Relaxed structures: PbZrO3

In PbZrO3, every Zr atom was replaced by Ti or Sn. Each began in the structure of PbZrO3, and the atoms and the lattice relaxed within its symmetry.

PbSnO3 (Amm2), unstable to distortion according to a learned potential, relaxed in PBEsol (VASP):
{"group": "Amm2", "cell": {"a": 4.078, "b": 5.794, "c": 5.845}, "sites": [["O", "2a", 0, 0, 0.5515], ["O", "4e", 0.5, 0.2304, 0.7911], ["Pb", "2a", 0, 0, 0.962], ["Sn", "2b", 0.5, 0, 0.5113]]}

PbTiO3 (Amm2), held on the lattice of PbZrO3, relaxed in PBEsol (VASP):
{"group": "Amm2", "cell": {"a": 4.118, "b": 5.864, "c": 5.995}, "sites": [["O", "2a", 0, 0, 0.5545], ["O", "4e", 0.5, 0.2472, 0.3098], ["Pb", "2a", 0, 0, 0.9422], ["Ti", "2b", 0.5, 0, 0.4907]]}
